Relaxed structures: SiC

Biaxial strain was applied to SiC in the (001) plane. Positive strain is tensile. The atoms and the rest of the lattice relaxed, so that the only stress is the imposed one.

SiC (Imm2), -1.5% biaxial strain in the (001) plane, relaxed in PBE (Quantum ESPRESSO):
{"group": "Imm2", "cell": {"a": 3.063, "b": 15.109, "c": 4.653}, "sites": [["C", "2a", 0, 0, 0.2235], ["C", "4d", 0, 0.092, 0.0472], ["C", "4d", 0, 0.1859, 0.2156], ["Si", "2b", 0, 0.5, 0.9581], ["Si", "4d", 0, 0.2883, 0.9626], ["Si", "4d", 0, 0.3965, 0.3089]]}

SiC (Imm2), -3% biaxial strain in the (001) plane, relaxed in PBE (Quantum ESPRESSO):
{"group": "Imm2", "cell": {"a": 3.016, "b": 14.879, "c": 4.695}, "sites": [["C", "2b", 0, 0.5, 0.2228], ["C", "4d", 0, 0.3143, 0.2145], ["C", "4d", 0, 0.4084, 0.0488], ["Si", "2a", 0, 0, 0.9585], ["Si", "4d", 0, 0.1037, 0.3094], ["Si", "4d", 0, 0.2117, 0.9616]]}

SiC (Imm2), -4.5% biaxial strain in the (001) plane, relaxed in PBE (Quantum ESPRESSO):
{"group": "Imm2", "cell": {"a": 2.969, "b": 14.649, "c": 4.743}, "sites": [["C", "2a", 0, 0, 0.2218], ["C", "4d", 0, 0.0912, 0.0512], ["C", "4d", 0, 0.1854, 0.2131], ["Si", "2b", 0, 0.5, 0.9597], ["Si", "4d", 0, 0.2882, 0.9602], ["Si", "4d", 0, 0.3959, 0.3097]]}

SiC (Imm2), -4.5% biaxial strain in the (001) plane, other dimensions held, relaxed in PBE (Quantum ESPRESSO):
{"group": "Imm2", "cell": {"a": 2.969, "b": 14.649, "c": 4.615}, "sites": [["C", "2a", 0, 0, 0.2225], ["C", "4d", 0, 0.0913, 0.0497], ["C", "4d", 0, 0.1853, 0.2143], ["Si", "2b", 0, 0.5, 0.9595], ["Si", "4d", 0, 0.2877, 0.9608], ["Si", "4d", 0, 0.3958, 0.3091]]}
